Crystal record: Al4HfZr2C6 (R-3m)

The starting structure is a calculated one, made by putting other elements into a structure from the Materials Project or the Crystallography Open Database and relaxing it with the learned potential PET-OMat.

Our DFT code relaxed the cell in r2SCAN, with our DFT code's soft PAW datasets, plane waves to 500 eV, Gaussian smearing of 0.1 eV. A copy was also relaxed with PBEsol (our DFT code) and the machine-learned potential PET-OMAD-S.

Computing times, on virtual CPUs of a shared Intel Xeon server
Method | k-points | One run
r2SCAN (our DFT code) | 10×10×10 | 1.8 min on 2 CPUs
r2SCAN (VASP) | 10×10×10 | not given
PBEsol (our DFT code) | 10×10×10 | 93 s on 1 CPU
r2SCAN+SOC (our DFT code) | 10×10×10 | 2.5 min on 4 CPUs
HSE06 (our DFT code) | 10×10×10 | 97 s on 16 CPUs
HSEsol (our DFT code) | 10×10×10 | 1.7 min on 16 CPUs
PET-OMAD-S | n/a | under 1 s on 1 CPU
One run is the wall time to compute the 13-atom cell from scratch, at fixed geometry with those k-points, plus any analysis of its bands, orbitals and charges, which differs between methods.

The formation energy's elemental references include diamond-cubic C. The density of states is a broadened average over interpolated bands, and can be 20% or more from the value at the Fermi level itself.

Property | r2SCAN | PBEsol | PET-OMAD-S
Formation energy (eV/atom) | −0.651 | −0.502 | −0.495
Volume per atom (Å³) | 12.09 | 11.93 | 11.94
Bulk modulus (GPa) | n/a | 201 | 193
Density of states within 0.4 eV of E_F (states/eV per atom) | 0.15 | 0.16 | n/a
Shear modulus (GPa) | n/a | 137 | 129
Debye temperature from elasticity (K) | n/a | 701 | 681

It has no band gap in r2SCAN, and the states at the Fermi level are mainly C p. It has none in HSE06 or HSEsol either.

At 0 K, PBEsol finds no imaginary vibration at the zone centre.

The crystal is trigonal (R-3m). Its primitive cell in extended XYZ format, in Å:
13
Lattice="-3.3314 0 0 -1.6657 -2.8851 0 1.6657 0.9617 16.347" pbc="T T T"
C 0 0 4.089
C -3.331 -1.923 12.258
C 0 0 9.421
C -3.331 -1.923 6.926
C 0 0 15.015
C -3.331 -1.923 1.332
Al 0 0 7.254
Al -3.331 -1.923 9.093
Al 0 0 11.358
Al -3.331 -1.923 4.988
Zr -1.666 -0.962 2.685
Zr -1.666 -0.962 13.662
Hf 0 0 0